Relaxed structures: CdCl2

In a sheet of CdCl2, every Cl atom was replaced by F, Br or I. Each began in the structure of CdCl2, and the atoms and the in-plane lattice relaxed within its symmetry.

A sheet of CdCl2, relaxed in r2SCAN (VASP):
3
Lattice="3.857 0 0 -1.9285 3.3403 0 0 0 15.8968" pbc="T T F"
Cl 0 2.227 6.508
Cd 0 0 7.948
Cl 1.928 1.113 9.389

A sheet of CdCl2, relaxed in BLYP (Quantum ESPRESSO):
3
Lattice="3.9998 0 0 -1.9999 3.4639 0 0 0 15.8968" pbc="T T F"
Cl 0 2.309 6.505
Cd 0 0 7.948
Cl 2 1.155 9.392

A sheet of CdCl2, relaxed in r2SCAN+D3(BJ) (GPAW):
3
Lattice="3.8216 0 0 -1.9108 3.3096 0 0 0 15.8968" pbc="T T F"
Cl 0 2.206 6.499
Cd 0 0 7.948
Cl 1.911 1.103 9.397

A sheet of CdCl2, relaxed in LDA (CP2K):
3
Lattice="3.7926 0 0 -1.8963 3.2845 0 0 0 15.8968" pbc="T T F"
Cl 0 2.19 6.513
Cd 0 0 7.948
Cl 1.896 1.095 9.384

A sheet of CdF2, relaxed in r2SCAN (VASP):
3
Lattice="3.5155 0 0 -1.7577 3.0445 0 0 0 15.3977" pbc="T T F"
F 0 2.03 6.714
Cd 0 0 7.699
F 1.758 1.015 8.684

A sheet of CdF2, relaxed in LDA (CP2K):
3
Lattice="3.4957 0 0 -1.7478 3.0274 0 0 0 15.3977" pbc="T T F"
F 0 2.018 6.74
Cd 0 0 7.699
F 1.748 1.009 8.658

A sheet of CdBr2, relaxed in r2SCAN (VASP):
3
Lattice="4.0182 0 0 -2.0091 3.4798 0 0 0 16.0918" pbc="T T F"
Br 0 2.32 6.481
Cd 0 0 8.046
Br 2.009 1.16 9.611

A sheet of CdBr2, relaxed in LDA (CP2K):
3
Lattice="3.9317 0 0 -1.9659 3.405 0 0 0 16.0918" pbc="T T F"
Br 0 2.27 6.481
Cd 0 0 8.046
Br 1.966 1.135 9.611

A sheet of CdI2, relaxed in BLYP (Quantum ESPRESSO):
3
Lattice="4.4828 0 0 -2.2414 3.8822 0 0 0 16.3563" pbc="T T F"
I 0 2.588 6.451
Cd 0 0 8.178
I 2.241 1.294 9.906

A sheet of CdI2, relaxed in r2SCAN+D3(BJ) (GPAW):
3
Lattice="4.2573 0 0 -2.1286 3.6869 0 0 0 16.3563" pbc="T T F"
I 0 2.458 6.454
Cd 0 0 8.178
I 2.129 1.229 9.902

A sheet of CdI2, relaxed in LDA (CP2K):
3
Lattice="4.1875 0 0 -2.0938 3.6265 0 0 0 16.3563" pbc="T T F"
I 0 2.418 6.468
Cd 0 0 8.178
I 2.094 1.209 9.888

A sheet of CdBr2, held on the lattice of CdCl2, relaxed in r2SCAN (VASP):
3
Lattice="3.8571 0 0 -1.9285 3.3403 0 0 0 15.8968" pbc="T T F"
Br 0 2.227 6.305
Cd 0 0 7.948
Br 1.929 1.113 9.592

A sheet of CdBr2, held on the lattice of CdCl2, relaxed in LDA (CP2K):
3
Lattice="3.7929 0 0 -1.8965 3.2848 0 0 0 15.8968" pbc="T T F"
Br 0 2.19 6.313
Cd 0 0 7.948
Br 1.896 1.095 9.584
